Relaxed structures: CoPd2Ni2

One point defect at a time was put into CoPd2Ni2: Ni-on-Co antisite; Pd vacancy; H interstitial. The perfect cell has 25 atoms. Its lattice was held, and the atoms relaxed.

CoPd2Ni2 (I4/mmm), spin-polarized, relaxed in r2SCAN:
{"group": "I4/mmm", "cell": {"a": 2.637, "c": 18.018}, "sites": [["Co", "2b", 0, 0, 0.5], ["Ni", "4e", 0, 0, 0.293], ["Pd", "4e", 0, 0, 0.1035]]}

CoPd2Ni2 (I4/mmm), spin-polarized, relaxed in PBEsol:
{"group": "I4/mmm", "cell": {"a": 2.619, "c": 17.806}, "sites": [["Co", "2b", 0, 0, 0.5], ["Ni", "4e", 0, 0, 0.2937], ["Pd", "4e", 0, 0, 0.1023]]}

A neutral Ni-on-Co antisite in CoPd2Ni2 (I4/mmm), 25-atom cell, spin-polarized, relaxed in r2SCAN:
{"group": "I4/m", "cell": {"a": 5.897, "c": 18.018}, "sites": [["Co", "8h", 0.0979, 0.2996, 0.5], ["Ni", "2a", 0, 0, 0], ["Ni", "4e", 0, 0, 0.2066], ["Ni", "16i", 0.0988, 0.3, 0.2931], ["Pd", "4e", 0, 0, 0.3963], ["Pd", "16i", 0.1002, 0.2997, 0.1032]]}

A neutral Ni-on-Co antisite in CoPd2Ni2 (I4/mmm), 25-atom cell, spin-polarized, relaxed in PBEsol:
{"group": "I4/m", "cell": {"a": 5.857, "c": 17.806}, "sites": [["Co", "8h", 0.0971, 0.2942, 0.5], ["Ni", "2a", 0, 0, 0], ["Ni", "4e", 0, 0, 0.2062], ["Ni", "16i", 0.1, 0.3005, 0.2938], ["Pd", "4e", 0, 0, 0.3966], ["Pd", "16i", 0.0995, 0.3, 0.102]]}

A neutral Pd vacancy in CoPd2Ni2 (I4/mmm), 25-atom cell, spin-polarized, relaxed in r2SCAN:
{"group": "I4", "cell": {"a": 5.897, "c": 18.018}, "sites": [["Co", "2a", 0, 0, 0.8983], ["Co", "8c", 0.0987, 0.3011, 0.3986], ["Ni", "2a", 0, 0, 0.1069], ["Ni", "2a", 0, 0, 0.6954], ["Ni", "8c", 0.0988, 0.301, 0.6077], ["Ni", "8c", 0.0994, 0.3011, 0.1935], ["Pd", "2a", 0, 0, 0.5034], ["Pd", "8c", 0.1024, 0.2998, 0.0032], ["Pd", "8c", 0.1205, 0.3065, 0.7966]]}

A neutral Pd vacancy in CoPd2Ni2 (I4/mmm), 25-atom cell, spin-polarized, relaxed in PBEsol:
{"group": "I4", "cell": {"a": 5.857, "c": 17.806}, "sites": [["Co", "2a", 0, 0, 0.8983], ["Co", "8c", 0.0983, 0.2944, 0.3989], ["Ni", "2a", 0, 0, 0.1066], ["Ni", "2a", 0, 0, 0.6955], ["Ni", "8c", 0.0989, 0.2971, 0.1947], ["Ni", "8c", 0.0998, 0.2996, 0.607], ["Pd", "2a", 0, 0, 0.5021], ["Pd", "8c", 0.0988, 0.2999, 0.0016], ["Pd", "8c", 0.1145, 0.3059, 0.7978]]}

A neutral H interstitial in CoPd2Ni2 (I4/mmm), 25-atom cell, spin-polarized, relaxed in r2SCAN:
{"group": "I4", "cell": {"a": 5.897, "c": 18.018}, "sites": [["Co", "2a", 0, 0, 0.8963], ["Co", "8c", 0.1009, 0.3019, 0.3964], ["H", "2a", 0, 0, 0.1922], ["Ni", "2a", 0, 0, 0.1001], ["Ni", "2a", 0, 0, 0.6889], ["Ni", "8c", 0.0983, 0.2987, 0.6025], ["Ni", "8c", 0.1012, 0.3039, 0.1889], ["Pd", "2a", 0, 0, 0.2965], ["Pd", "2a", 0, 0, 0.4987], ["Pd", "8c", 0.0988, 0.2998, 0.793], ["Pd", "8c", 0.1002, 0.3002, 0.9995]]}

A neutral H interstitial in CoPd2Ni2 (I4/mmm), 25-atom cell, spin-polarized, relaxed in PBEsol:
{"group": "I4", "cell": {"a": 5.857, "c": 17.806}, "sites": [["Co", "2a", 0, 0, 0.8964], ["Co", "8c", 0.1009, 0.3032, 0.3964], ["H", "2a", 0, 0, 0.1919], ["Ni", "2a", 0, 0, 0.099], ["Ni", "2a", 0, 0, 0.69], ["Ni", "8c", 0.0982, 0.2984, 0.6017], ["Ni", "8c", 0.101, 0.3032, 0.1898], ["Pd", "2a", 0, 0, 0.2978], ["Pd", "2a", 0, 0, 0.4973], ["Pd", "8c", 0.0991, 0.2997, 0.7942], ["Pd", "8c", 0.1006, 0.3005, 0.9983]]}
